Relaxed structures: HfZrCN

Films of HfZrCN with (100) faces were cut to different thicknesses. Each has the bulk's composition, and bare surfaces. Indices refer to the conventional cell of the ordered crystal (Pmn21). On the hexagonal axes of the simpler crystal in which C and N aren't told apart, (100) is of the type {11-20}. The in-plane lattice was held at the bulk's, and all atoms relaxed.

The (100) surface of HfZrCN (Pmn21), 4.8 Å film, relaxed in PBE:
12
Lattice="5.5349 0 0 0 5.572 0 0 0 16.2208" pbc="T T F"
Zr 2.679 1.553 6.522
C 4.155 0.02 6.584
Hf 0.078 4.006 6.608
N 1.379 5.564 6.664
Hf 5.444 1.033 8.11
C 1.387 2.774 8.11
N 4.17 2.796 8.11
Zr 2.86 4.548 8.11
C 4.155 0.02 9.637
Hf 0.078 4.006 9.613
N 1.379 5.564 9.557
Zr 2.679 1.553 9.699

The (100) surface of HfZrCN (Pmn21), 6.4 Å film, relaxed in PBE:
16
Lattice="5.5349 0 0 0 5.572 0 0 0 17.8312" pbc="T T F"
Zr 2.659 1.574 6.521
Hf 0.063 3.984 6.599
C 4.135 0.01 6.662
N 1.36 0.001 6.776
N 4.156 2.789 7.937
C 1.373 2.781 7.968
Hf 5.435 1.035 8.087
Zr 2.849 4.546 8.101
Zr 2.687 1.76 9.73
Hf 0.1 3.821 9.744
N 1.379 0.003 9.894
C 4.162 5.567 9.863
N 4.176 2.787 11.055
Hf 5.473 1.198 11.232
C 1.401 2.796 11.169
Zr 2.876 4.36 11.31

The (100) surface of HfZrCN (Pmn21), 8.1 Å film, relaxed in PBE:
20
Lattice="5.5349 0 0 0 5.572 0 0 0 19.4416" pbc="T T F"
Zr 2.683 1.578 6.521
C 4.155 0.012 6.617
Hf 0.071 3.979 6.583
N 1.371 5.569 6.706
C 1.377 2.785 8.003
N 4.168 2.79 8.038
Hf 5.468 1.002 8.096
Zr 2.84 4.575 8.092
C 4.168 0.006 9.721
Zr 2.707 1.783 9.721
Hf 0.071 3.794 9.721
N 1.376 5.565 9.721
Hf 5.468 1.002 11.345
C 1.377 2.785 11.439
N 4.168 2.79 11.404
Zr 2.84 4.575 11.35
N 1.371 5.569 12.736
C 4.155 0.012 12.825
Zr 2.683 1.578 12.92
Hf 0.071 3.979 12.858

The (100) surface of HfZrCN (Pmn21), 9.7 Å film, relaxed in PBE:
24
Lattice="5.5349 0 0 0 5.572 0 0 0 21.052" pbc="T T F"
Zr 2.671 1.574 6.52
C 4.144 0.011 6.633
Hf 0.057 3.979 6.586
N 1.361 5.567 6.723
C 1.368 2.783 7.981
N 4.161 2.792 8.029
Hf 5.459 0.997 8.103
Zr 2.825 4.582 8.103
Zr 2.719 1.806 9.702
Hf 0.044 3.77 9.718
C 4.161 0.006 9.755
N 1.369 5.57 9.775
Hf 5.491 0.984 11.334
C 1.375 2.792 11.297
N 4.167 2.784 11.277
Zr 2.816 4.592 11.35
Zr 2.71 1.796 12.949
Hf 0.076 3.783 12.949
N 1.374 0.006 13.023
C 4.167 5.569 13.071
N 4.175 2.781 14.329
C 1.392 2.797 14.419
Hf 5.478 1.193 14.466
Zr 2.864 4.36 14.532
